Relaxed structures: TiMo5IrAg

In TiMo5IrAg, one Ag atom in 4 was replaced by Mg, Cd or Pb. All runs used one cell of 32 atoms, in which the atoms and the lattice relaxed.

TiMo5IrAg (Pmm2), relaxed in r2SCAN+SOC:
{"group": "Pmm2", "cell": {"a": 5.003, "b": 5.015, "c": 4.979}, "sites": [["Ag", "1a", 0, 0, 0.0139], ["Ir", "1d", 0.5, 0.5, 0.4828], ["Mo", "1b", 0, 0.5, 0.7419], ["Mo", "2e", 0.2557, 0, 0.5116], ["Mo", "2h", 0.5, 0.2582, 0.9926], ["Ti", "1b", 0, 0.5, 0.2529]]}

TiMo5IrAg (Pmm2), relaxed in HSEsol:
{"group": "Pmm2", "cell": {"a": 4.951, "b": 4.971, "c": 4.917}, "sites": [["Ag", "1a", 0, 0, 0.0144], ["Ir", "1d", 0.5, 0.5, 0.4796], ["Mo", "1b", 0, 0.5, 0.743], ["Mo", "2e", 0.2576, 0, 0.5117], ["Mo", "2h", 0.5, 0.2606, 0.9926], ["Ti", "1b", 0, 0.5, 0.2544]]}

TiMo5IrAg (Pmm2), relaxed in HSE06:
{"group": "Pmm2", "cell": {"a": 4.983, "b": 5.006, "c": 4.949}, "sites": [["Ag", "1a", 0, 0, 0.0142], ["Ir", "1d", 0.5, 0.5, 0.4794], ["Mo", "1b", 0, 0.5, 0.7432], ["Mo", "2e", 0.2592, 0, 0.5116], ["Mo", "2h", 0.5, 0.262, 0.9924], ["Ti", "1b", 0, 0.5, 0.2552]]}

Mg substituting for Ag in TiMo5IrAg (Pmm2), 1 in 4, relaxed in r2SCAN:
{"group": "Imm2", "cell": {"a": 9.996, "b": 10.033, "c": 9.953}, "sites": [["Ag", "2a", 0, 0, 0.0026], ["Ag", "2b", 0, 0.5, 0.0108], ["Ag", "2b", 0, 0.5, 0.5104], ["Ir", "8e", 0.249, 0.2489, 0.242], ["Mg", "2a", 0, 0, 0.4989], ["Mo", "4c", 0.1249, 0, 0.7482], ["Mo", "4c", 0.1269, 0.5, 0.7588], ["Mo", "4c", 0.1274, 0, 0.2542], ["Mo", "4c", 0.1279, 0.5, 0.259], ["Mo", "4d", 0, 0.2516, 0.3718], ["Mo", "4d", 0, 0.2537, 0.8712], ["Mo", "8e", 0.2475, 0.128, 0.4982], ["Mo", "8e", 0.2498, 0.3714, 0.4958], ["Ti", "4d", 0, 0.248, 0.6269], ["Ti", "4d", 0, 0.2481, 0.1265]]}

Mg substituting for Ag in TiMo5IrAg (Pmm2), 1 in 4, relaxed in PBEsol:
{"group": "Imm2", "cell": {"a": 9.94, "b": 9.973, "c": 9.878}, "sites": [["Ag", "2a", 0, 0, 0.0037], ["Ag", "2b", 0, 0.5, 0.0085], ["Ag", "2b", 0, 0.5, 0.5081], ["Ir", "8e", 0.2492, 0.2491, 0.2431], ["Mg", "2a", 0, 0, 0.5006], ["Mo", "4c", 0.1249, 0, 0.7498], ["Mo", "4c", 0.1267, 0.5, 0.7572], ["Mo", "4c", 0.1267, 0, 0.2546], ["Mo", "4c", 0.1274, 0.5, 0.2573], ["Mo", "4d", 0, 0.2501, 0.3715], ["Mo", "4d", 0, 0.2519, 0.8713], ["Mo", "8e", 0.2481, 0.1272, 0.4983], ["Mo", "8e", 0.2498, 0.3724, 0.4962], ["Ti", "4d", 0, 0.2491, 0.1261], ["Ti", "4d", 0, 0.2494, 0.6265]]}

Mg substituting for Ag in TiMo5IrAg (Pmm2), 1 in 4, relaxed in r2SCAN+SOC:
{"group": "Imm2", "cell": {"a": 10.001, "b": 10.028, "c": 9.956}, "sites": [["Ag", "2a", 0, 0, 0.0027], ["Ag", "2b", 0, 0.5, 0.0104], ["Ag", "2b", 0, 0.5, 0.5099], ["Ir", "8e", 0.2491, 0.2491, 0.2425], ["Mg", "2a", 0, 0, 0.4992], ["Mo", "4c", 0.1249, 0, 0.7486], ["Mo", "4c", 0.1269, 0.5, 0.7585], ["Mo", "4c", 0.1273, 0, 0.2541], ["Mo", "4c", 0.1279, 0.5, 0.2585], ["Mo", "4d", 0, 0.2513, 0.3717], ["Mo", "4d", 0, 0.2535, 0.8712], ["Mo", "8e", 0.2477, 0.1279, 0.4981], ["Mo", "8e", 0.2499, 0.3715, 0.4958], ["Ti", "4d", 0, 0.2482, 0.1265], ["Ti", "4d", 0, 0.2482, 0.6268]]}

Mg substituting for Ag in TiMo5IrAg (Pmm2), 1 in 4, relaxed in HSE06:
{"group": "Imm2", "cell": {"a": 9.956, "b": 10.015, "c": 9.904}, "sites": [["Ag", "2a", 0, 0, 0.0015], ["Ag", "2b", 0, 0.5, 0.012], ["Ag", "2b", 0, 0.5, 0.5116], ["Ir", "8e", 0.2489, 0.2479, 0.241], ["Mg", "2a", 0, 0, 0.4974], ["Mo", "4c", 0.1266, 0, 0.7462], ["Mo", "4c", 0.1281, 0.5, 0.759], ["Mo", "4c", 0.1296, 0, 0.2543], ["Mo", "4c", 0.13, 0.5, 0.2602], ["Mo", "4d", 0, 0.2531, 0.3727], ["Mo", "4d", 0, 0.2552, 0.8717], ["Mo", "8e", 0.2469, 0.1297, 0.4991], ["Mo", "8e", 0.2495, 0.369, 0.4947], ["Ti", "4d", 0, 0.2461, 0.6277], ["Ti", "4d", 0, 0.2472, 0.1274]]}

Cd substituting for Ag in TiMo5IrAg (Pmm2), 1 in 4, relaxed in r2SCAN:
{"group": "Imm2", "cell": {"a": 10.013, "b": 10.054, "c": 9.966}, "sites": [["Ag", "2a", 0, 0, 0.0059], ["Ag", "2b", 0, 0.5, 0.0082], ["Ag", "2b", 0, 0.5, 0.5077], ["Cd", "2a", 0, 0, 0.5044], ["Ir", "8e", 0.2498, 0.2498, 0.2414], ["Mo", "4c", 0.1276, 0.5, 0.7569], ["Mo", "4c", 0.1279, 0.5, 0.2564], ["Mo", "4c", 0.128, 0, 0.7556], ["Mo", "4c", 0.129, 0, 0.2535], ["Mo", "4d", 0, 0.2511, 0.8715], ["Mo", "4d", 0, 0.2516, 0.3706], ["Mo", "8e", 0.2491, 0.3701, 0.9967], ["Mo", "8e", 0.2499, 0.129, 0.9962], ["Ti", "4d", 0, 0.2495, 0.1265], ["Ti", "4d", 0, 0.2518, 0.6275]]}

Cd substituting for Ag in TiMo5IrAg (Pmm2), 1 in 4, relaxed in PBEsol:
{"group": "Imm2", "cell": {"a": 9.952, "b": 9.988, "c": 9.894}, "sites": [["Ag", "2a", 0, 0, 0.0058], ["Ag", "2b", 0, 0.5, 0.007], ["Ag", "2b", 0, 0.5, 0.5068], ["Cd", "2a", 0, 0, 0.5046], ["Ir", "8e", 0.2499, 0.2499, 0.2425], ["Mo", "4c", 0.127, 0.5, 0.7561], ["Mo", "4c", 0.127, 0.5, 0.2558], ["Mo", "4c", 0.1272, 0, 0.7558], ["Mo", "4c", 0.128, 0, 0.2534], ["Mo", "4d", 0, 0.2506, 0.8714], ["Mo", "4d", 0, 0.2513, 0.3704], ["Mo", "8e", 0.2489, 0.3713, 0.997], ["Mo", "8e", 0.25, 0.1278, 0.9965], ["Ti", "4d", 0, 0.2497, 0.126], ["Ti", "4d", 0, 0.2519, 0.6269]]}

Cd substituting for Ag in TiMo5IrAg (Pmm2), 1 in 4, relaxed in r2SCAN+SOC:
{"group": "Imm2", "cell": {"a": 10.018, "b": 10.047, "c": 9.969}, "sites": [["Ag", "2a", 0, 0, 0.0058], ["Ag", "2b", 0, 0.5, 0.008], ["Ag", "2b", 0, 0.5, 0.5075], ["Cd", "2a", 0, 0, 0.5043], ["Ir", "8e", 0.2498, 0.2498, 0.2419], ["Mo", "4c", 0.1276, 0.5, 0.7567], ["Mo", "4c", 0.1278, 0.5, 0.2563], ["Mo", "4c", 0.128, 0, 0.7556], ["Mo", "4c", 0.1288, 0, 0.2533], ["Mo", "4d", 0, 0.2511, 0.8714], ["Mo", "4d", 0, 0.2516, 0.3705], ["Mo", "8e", 0.2491, 0.3703, 0.9966], ["Mo", "8e", 0.2499, 0.1289, 0.9962], ["Ti", "4d", 0, 0.2495, 0.1265], ["Ti", "4d", 0, 0.2517, 0.6274]]}

Cd substituting for Ag in TiMo5IrAg (Pmm2), 1 in 4, relaxed in HSE06:
{"group": "Imm2", "cell": {"a": 9.977, "b": 10.043, "c": 9.909}, "sites": [["Ag", "2a", 0, 0, 0.0048], ["Ag", "2b", 0, 0.5, 0.0092], ["Ag", "2b", 0, 0.5, 0.5087], ["Cd", "2a", 0, 0, 0.5028], ["Ir", "8e", 0.2497, 0.2492, 0.2401], ["Mo", "4c", 0.1293, 0.5, 0.7572], ["Mo", "4c", 0.13, 0.5, 0.2569], ["Mo", "4c", 0.13, 0, 0.7543], ["Mo", "4c", 0.1313, 0, 0.2527], ["Mo", "4d", 0, 0.2524, 0.8724], ["Mo", "4d", 0, 0.2533, 0.3716], ["Mo", "8e", 0.2493, 0.3682, 0.9972], ["Mo", "8e", 0.2498, 0.1309, 0.9956], ["Ti", "4d", 0, 0.2486, 0.1277], ["Ti", "4d", 0, 0.2508, 0.6286]]}

Pb substituting for Ag in TiMo5IrAg (Pmm2), 1 in 4, relaxed in r2SCAN:
{"group": "Imm2", "cell": {"a": 10.028, "b": 10.081, "c": 9.99}, "sites": [["Ag", "2a", 0, 0, 0.0025], ["Ag", "2b", 0, 0.5, 0.0112], ["Ag", "2b", 0, 0.5, 0.5103], ["Ir", "8e", 0.2499, 0.2502, 0.2419], ["Mo", "4c", 0.1271, 0.5, 0.759], ["Mo", "4c", 0.1272, 0.5, 0.2582], ["Mo", "4c", 0.1293, 0, 0.7562], ["Mo", "4c", 0.1303, 0, 0.2478], ["Mo", "4d", 0, 0.2544, 0.8719], ["Mo", "4d", 0, 0.2564, 0.3701], ["Mo", "8e", 0.247, 0.3687, 0.996], ["Mo", "8e", 0.2491, 0.1284, 0.9966], ["Pb", "2a", 0, 0, 0.5013], ["Ti", "4d", 0, 0.2475, 0.1264], ["Ti", "4d", 0, 0.2532, 0.6286]]}

Pb substituting for Ag in TiMo5IrAg (Pmm2), 1 in 4, relaxed in PBEsol:
{"group": "Imm2", "cell": {"a": 9.972, "b": 10.009, "c": 9.919}, "sites": [["Ag", "2a", 0, 0, 0.0036], ["Ag", "2b", 0, 0.5, 0.0091], ["Ag", "2b", 0, 0.5, 0.5085], ["Ir", "8e", 0.25, 0.2501, 0.2429], ["Mo", "4c", 0.1262, 0.5, 0.2572], ["Mo", "4c", 0.1265, 0.5, 0.7576], ["Mo", "4c", 0.1282, 0, 0.7573], ["Mo", "4c", 0.1291, 0, 0.2487], ["Mo", "4d", 0, 0.2528, 0.8719], ["Mo", "4d", 0, 0.255, 0.3697], ["Mo", "8e", 0.2466, 0.3701, 0.9965], ["Mo", "8e", 0.2493, 0.1272, 0.9967], ["Pb", "2a", 0, 0, 0.5026], ["Ti", "4d", 0, 0.2485, 0.1258], ["Ti", "4d", 0, 0.2539, 0.6279]]}

Pb substituting for Ag in TiMo5IrAg (Pmm2), 1 in 4, relaxed in r2SCAN+SOC:
{"group": "Imm2", "cell": {"a": 10.033, "b": 10.075, "c": 9.99}, "sites": [["Ag", "2a", 0, 0, 0.0027], ["Ag", "2b", 0, 0.5, 0.0106], ["Ag", "2b", 0, 0.5, 0.5098], ["Ir", "8e", 0.2499, 0.2501, 0.2424], ["Mo", "4c", 0.1271, 0.5, 0.7585], ["Mo", "4c", 0.1272, 0.5, 0.2578], ["Mo", "4c", 0.1293, 0, 0.7564], ["Mo", "4c", 0.1302, 0, 0.2482], ["Mo", "4d", 0, 0.2542, 0.8719], ["Mo", "4d", 0, 0.256, 0.3701], ["Mo", "8e", 0.247, 0.3689, 0.9961], ["Mo", "8e", 0.2491, 0.1283, 0.9965], ["Pb", "2a", 0, 0, 0.5017], ["Ti", "4d", 0, 0.2476, 0.1263], ["Ti", "4d", 0, 0.2531, 0.6284]]}

Pb substituting for Ag in TiMo5IrAg (Pmm2), 1 in 4, relaxed in HSEsol:
{"group": "Imm2", "cell": {"a": 9.925, "b": 10.004, "c": 9.861}, "sites": [["Ag", "2a", 0, 0, 0.0018], ["Ag", "2b", 0, 0.5, 0.012], ["Ag", "2b", 0, 0.5, 0.5102], ["Ir", "8e", 0.2499, 0.2508, 0.2408], ["Mo", "4c", 0.1282, 0.5, 0.759], ["Mo", "4c", 0.1286, 0.5, 0.2581], ["Mo", "4c", 0.1306, 0, 0.7552], ["Mo", "4c", 0.1317, 0, 0.2486], ["Mo", "4d", 0, 0.2556, 0.8726], ["Mo", "4d", 0, 0.257, 0.3711], ["Mo", "8e", 0.2472, 0.3676, 0.9949], ["Mo", "8e", 0.2488, 0.1298, 0.9976], ["Pb", "2a", 0, 0, 0.5009], ["Ti", "4d", 0, 0.2465, 0.1271], ["Ti", "4d", 0, 0.2526, 0.6293]]}

Pb substituting for Ag in TiMo5IrAg (Pmm2), 1 in 4, relaxed in HSE06:
{"group": "Imm2", "cell": {"a": 9.982, "b": 10.074, "c": 9.926}, "sites": [["Ag", "2a", 0, 0, 0.0017], ["Ag", "2b", 0, 0.5, 0.0117], ["Ag", "2b", 0, 0.5, 0.5102], ["Ir", "8e", 0.25, 0.2506, 0.241], ["Mo", "4c", 0.1286, 0.5, 0.7589], ["Mo", "4c", 0.1291, 0.5, 0.2578], ["Mo", "4c", 0.1311, 0, 0.7549], ["Mo", "4c", 0.1323, 0, 0.2482], ["Mo", "4d", 0, 0.2554, 0.8727], ["Mo", "4d", 0, 0.2571, 0.3712], ["Mo", "8e", 0.2472, 0.367, 0.9953], ["Mo", "8e", 0.2488, 0.1303, 0.9974], ["Pb", "2a", 0, 0, 0.5004], ["Ti", "4d", 0, 0.2468, 0.1275], ["Ti", "4d", 0, 0.2526, 0.6296]]}
